Relaxed structures: Si4Ge3C

One point defect at a time was put into Si4Ge3C: Si-on-C antisite; C interstitial. The perfect cell has 32 atoms. Its lattice was held, and the atoms relaxed.

A neutral Si-on-C antisite in Si4Ge3C (P-43m), 32-atom cell, relaxed in PBE (GPAW):
{"group": "I-43m", "cell": {"a": 10.598}, "sites": [["C", "6b", 0, 0, 0.5], ["Ge", "24g", 0.0016, 0.2562, 0.2562], ["Si", "2a", 0, 0, 0], ["Si", "8c", 0.1303, 0.1303, 0.8697], ["Si", "24g", 0.108, 0.108, 0.39]]}

A neutral C interstitial in Si4Ge3C (P-43m), 32-atom cell, relaxed in PBE (GPAW):
{"group": "I-42m", "cell": {"a": 10.598, "c": 10.598}, "sites": [["C", "2b", 0, 0, 0.5], ["C", "4c", 0, 0.5, 0], ["C", "4e", 0, 0, 0.0679], ["Ge", "8i", 0.2418, 0.2418, 0.0023], ["Ge", "16j", 0.0021, 0.2583, 0.7365], ["Si", "8i", 0.1139, 0.1139, 0.6046], ["Si", "8i", 0.1145, 0.1145, 0.1416], ["Si", "16j", 0.105, 0.3863, 0.8933]]}
